Monoclinic Cs4P2S5 from first principles

Cs4P2S5 was modelled from Cs4V2S5 (Cm; itself made from Cs4Sb2O5 by substitution) by replacing V by P.

PBEsol: plane-wave DFT, gave the structure
HSE06: hybrid DFT, at the PBEsol geometry
PET-OMat-S: machine-learned potential, relaxed for itself
r2SCAN: meta-GGA DFT, at the PBEsol geometry

Computing times, on virtual CPUs of a shared Intel Xeon (Granite Rapids) server
Method | k-points | One run
PBEsol | 5×5×4 | 2 min on 2 CPUs
r2SCAN | 5×5×4 | 4.5 min on 1 CPU
HSE06 | 3×3×2 | 5.9 min on 2 CPUs
PET-OMat-S | n/a | under 1 s on 1 CPU
One run is the wall time to compute the 11-atom cell from scratch, at fixed geometry with those k-points, plus any analysis of its bands, orbitals and charges, which differs between methods.

An atom moved by 1.1 Å as the cell relaxed, so its bonds may not be those that it was built with. The formation energy's elemental references include orthorhombic P and the S8 molecule. In PBEsol, the conduction edge lies off the points of symmetry and was only roughly located, which at times puts the electron mass 10% or more off.

The crystal is monoclinic, Cm (No. 8), with a = 11.493 Å, b = 7.717 Å, c = 9.094 Å, β = 103.7°. Its sites are S 4b (0.0608, 0.280, 0.773), 4b (0.3835, 0.214, 0.191), 2a (0.5902, 0, 0.455); P 2a (0.6381, 0, 0.699), 2a (0.3964, 0, 0.336); Cs 2a (0.0853, 0, 0.087), 2a (0.9058, 0, 0.506), 2a (0.6423, 0, 0.111), 2a (0.3102, 0, 0.808).

Property | Method and value
Band gap (eV) | PBEsol gives 2.05, HSE06 gives 2.99, r2SCAN gives 2.37
Formation energy (eV/atom) | PBEsol gives −0.914, PET-OMat-S gives −0.903
Volume per atom (Å³) | PBEsol gives 35.63, PET-OMat-S gives 38.37
Bulk modulus (GPa) | PET-OMat-S gives 14
Harmonic-mean electron mass (m_e) | PBEsol gives 1.104

In PBEsol the gap is indirect; the valence edge is mainly S p.

At 0 K, PET-OMat-S finds a vibration that is very soft or unstable.